Relaxed structures: FeSe2

In FeSe2, every Fe atom was replaced by Ru or Os. Each began in the structure of FeSe2, and the atoms and the lattice relaxed within its symmetry.

OsSe2 (Pnnm), held on the lattice of FeSe2, relaxed in PBEsol (VASP):
{"group": "Pnnm", "cell": {"a": 4.725, "b": 5.694, "c": 3.548}, "sites": [["Os", "2a", 0, 0, 0], ["Se", "4g", 0.206, 0.3743, 0]]}
